Relaxed structures: InGa5N6

One point defect at a time was put into InGa5N6: N vacancy (site 1 of 6); Ga vacancy (site 2 of 5). The perfect cell has 36 atoms. Its lattice was held, and the atoms relaxed.

A neutral N vacancy (site 1 of 6) in InGa5N6 (P3m1), 36-atom cell, relaxed in r2SCAN (VASP):
{"group": "P31m", "cell": {"a": 5.619, "c": 15.935}, "sites": [["Ga", "1a", 0, 0, 0.5046], ["Ga", "1a", 0, 0, 0.8283], ["Ga", "2b", "1/3", "2/3", 0.5028], ["Ga", "2b", "1/3", "2/3", 0.8301], ["Ga", "3c", 0, 0.6646, 0.34], ["Ga", "3c", 0, 0.6659, 0.6665], ["Ga", "3c", 0, 0.6713, 0.9925], ["In", "1a", 0, 0, 0.1839], ["In", "2b", "1/3", "2/3", 0.1648], ["N", "1a", 0, 0, 0.6269], ["N", "1a", 0, 0, 0.9502], ["N", "2b", "1/3", "2/3", 0.3023], ["N", "2b", "1/3", "2/3", 0.6256], ["N", "2b", "1/3", "2/3", 0.9532], ["N", "3c", 0, 0.6656, 0.7891], ["N", "3c", 0, 0.6692, 0.4632], ["N", "3c", 0, 0.6795, 0.1137]]}

A neutral N vacancy (site 1 of 6) in InGa5N6 (P3m1), 36-atom cell, relaxed in PBEsol (Quantum ESPRESSO):
{"group": "P31m", "cell": {"a": 5.605, "c": 15.907}, "sites": [["Ga", "1a", 0, 0, 0.5045], ["Ga", "1a", 0, 0, 0.8283], ["Ga", "2b", "1/3", "2/3", 0.5025], ["Ga", "2b", "1/3", "2/3", 0.8303], ["Ga", "3c", 0, 0.6657, 0.6664], ["Ga", "3c", 0, 0.6661, 0.3396], ["Ga", "3c", 0, 0.6713, 0.9927], ["In", "1a", 0, 0, 0.1837], ["In", "2b", "1/3", "2/3", 0.1653], ["N", "1a", 0, 0, 0.627], ["N", "1a", 0, 0, 0.9503], ["N", "2b", "1/3", "2/3", 0.3019], ["N", "2b", "1/3", "2/3", 0.6254], ["N", "2b", "1/3", "2/3", 0.9534], ["N", "3c", 0, 0.6655, 0.7891], ["N", "3c", 0, 0.6694, 0.4629], ["N", "3c", 0, 0.6793, 0.1141]]}

A neutral Ga vacancy (site 2 of 5) in InGa5N6 (P3m1), 36-atom cell, relaxed in r2SCAN (VASP):
{"group": "P31m", "cell": {"a": 5.619, "c": 15.935}, "sites": [["Ga", "1a", 0, 0, 0.8267], ["Ga", "2b", "1/3", "2/3", 0.509], ["Ga", "2b", "1/3", "2/3", 0.8285], ["Ga", "3c", 0, 0.6633, 0.3434], ["Ga", "3c", 0, 0.6683, 0.6665], ["Ga", "3c", 0, 0.6684, 0.9892], ["In", "1a", 0, 0, 0.17], ["In", "2b", "1/3", "2/3", 0.1657], ["N", "1a", 0, 0, 0.3063], ["N", "1a", 0, 0, 0.6401], ["N", "1a", 0, 0, 0.95], ["N", "2b", "1/3", "2/3", 0.3], ["N", "2b", "1/3", "2/3", 0.63], ["N", "2b", "1/3", "2/3", 0.9515], ["N", "3c", 0, 0.6104, 0.4608], ["N", "3c", 0, 0.6646, 0.7908], ["N", "3c", 0, 0.67, 0.1101]]}

A neutral Ga vacancy (site 2 of 5) in InGa5N6 (P3m1), 36-atom cell, relaxed in PBEsol (Quantum ESPRESSO):
{"group": "P31m", "cell": {"a": 5.605, "c": 15.907}, "sites": [["Ga", "1a", 0, 0, 0.8267], ["Ga", "2b", "1/3", "2/3", 0.5089], ["Ga", "2b", "1/3", "2/3", 0.8285], ["Ga", "3c", 0, 0.6633, 0.3432], ["Ga", "3c", 0, 0.6685, 0.6664], ["Ga", "3c", 0, 0.6686, 0.9894], ["In", "1a", 0, 0, 0.1703], ["In", "2b", "1/3", "2/3", 0.1659], ["N", "1a", 0, 0, 0.3059], ["N", "1a", 0, 0, 0.6397], ["N", "1a", 0, 0, 0.9501], ["N", "2b", "1/3", "2/3", 0.2997], ["N", "2b", "1/3", "2/3", 0.6299], ["N", "2b", "1/3", "2/3", 0.9517], ["N", "3c", 0, 0.6113, 0.4607], ["N", "3c", 0, 0.6646, 0.7908], ["N", "3c", 0, 0.67, 0.1105]]}
